Magnetic moments of Ba3CaMn4O12 (R32)

The starting structure is that of Sr3CaTi4O12 (C2), with Ti replaced by Mn, and Sr replaced by Ba.

Method
VASP relaxed the atoms and the lattice in PBE+U, with PBE PAW potentials (O, Ca_pv, Mn_pv, Ba_sv_GW), a 520 eV cutoff, Gaussian smearing of 0.05 eV, U = 3.9 eV on Mn d and 5×5×5 k-points along the computed cell's own vectors. r2SCAN was run once at that geometry, with no U, from the same starting spins. The spins are collinear and spin–orbit coupling is left out, so no moment has an orbital part. An atom's moment is the part within a sphere round it, so the atoms' moments needn't add up to the cell's. In a test, such moments on V to Ni lay typically 0.2 to 0.4 μB from measured ordered moments. In a test, a search of spin orders like the one below ended with antiparallel spins for three in four known antiferromagnets, and with parallel ones for seven in eight ferromagnets.

Computing times, on virtual CPUs of a shared server
Method | k-points | Work | Runs | Total CPU time
PBE+U (VASP) | 5×5×5 | 1 cell of 20 atoms, relaxed | 6 | 4.4 h
r2SCAN (VASP) | 5×5×5 | 1 cell of 20 atoms, fixed geometry | 1 | 79 min
A total includes any relaxation, mostly from another method's geometry, and further runs for band edges, spin states, other properties or references, whose cells and meshes can differ.

In a metal, r2SCAN tends to overstate moments. The PBE+U formation energy is against the pure elements, each relaxed by the same method but with no U on Mn. It includes the fitted corrections of Wang et al. (2021) that the Materials Project uses: −0.687 eV for each O and −1.668 eV for each Mn. In a test on known compounds, such values lay typically 0.05 eV per atom from measured enthalpies, and over 0.18 in one case of ten. It doesn't show whether the crystal is stable against other compounds.

Structure
The crystal is trigonal, R32 (No. 155, hexagonal axes), with a = 5.598 Å, c = 27.276 Å. These and the sites are of the conventional cell, and the computed one has 20 atoms.

Element | Site | Position | Spin moment in PBE+U (μB) | Spin moment in r2SCAN (μB)
O | 18f | 0.1467, 0.3274, 0.0804 | −0.16 | 0.01
O | 9d | 0, 0.5568, 0 | −0.18 | −0.04
O | 9e | 0, 0.5085, 1/2 | −0.13 | 0.02
Ca | 3a | 0, 0, 0 | 0.02 | 0.02
Mn | 6c | 0, 0, 0.3740 | 3.42 | 2.99
Mn | 6c | 0, 0, 0.1243 | 3.48 | 3.00
Ba | 3b | 0, 0, 1/2 | 0.00 | 0.00
Ba | 6c | 0, 0, 0.2506 | 0.00 | 0.00

Results
Property | Method and value
Net spin moment of the 20-atom cell | PBE+U gives 12.00 μB, r2SCAN gives 12.31 μB
Formation energy | PBE+U gives −2.390 eV/atom
Volume | PBE+U gives 12.34 Å³ per atom

In PBE+U the state given has parallel spins, and no gap or one of under 0.1 eV. Its spins started with sizes of 5 μB on Mn. The crystal was first relaxed from a start with parallel spins, and two other patterns of signs were then tried at that geometry. The first state is the one given. The nearest other had antiparallel spins that don't cancel, with a net moment of 6.02 μB for this cell, and lay 51 meV per atom of Mn above it. An order that wasn't tried may lie lower. The relaxation kept the symmetry of the atoms and their starting spins. Any distortions of under 0.02 Å were then averaged out. The crystal started in the space group C2 and ended in R32.